Relaxed structures: Nb3In

In Nb3In, one In atom in 8 was replaced by Zn, Cd or Sn. All runs used one cell of 32 atoms, in which the atoms and the lattice relaxed.

Zn substituting for In in Nb3In (Pm-3n), 1 in 8, relaxed in PBEsol (VASP):
{"group": "Im-3", "cell": {"a": 10.478}, "sites": [["In", "6b", 0, 0, 0.5], ["In", "8c", 0.25, 0.25, 0.25], ["Nb", "24g", 0, 0.2444, 0.1228], ["Nb", "24g", 0, 0.2507, 0.3744], ["Zn", "2a", 0, 0, 0]]}

Cd substituting for In in Nb3In (Pm-3n), 1 in 8, relaxed in PBEsol (VASP):
{"group": "Im-3", "cell": {"a": 10.507}, "sites": [["Cd", "2a", 0, 0, 0], ["In", "6b", 0, 0, 0.5], ["In", "8c", 0.25, 0.25, 0.25], ["Nb", "24g", 0, 0.2499, 0.3742], ["Nb", "24g", 0, 0.2506, 0.124]]}

Sn substituting for In in Nb3In (Pm-3n), 1 in 8, relaxed in PBEsol (VASP):
{"group": "Im-3", "cell": {"a": 10.513}, "sites": [["In", "6b", 0, 0, 0.5], ["In", "8c", 0.25, 0.25, 0.25], ["Nb", "24g", 0, 0.2489, 0.1254], ["Nb", "24g", 0, 0.2502, 0.3756], ["Sn", "2a", 0, 0, 0]]}
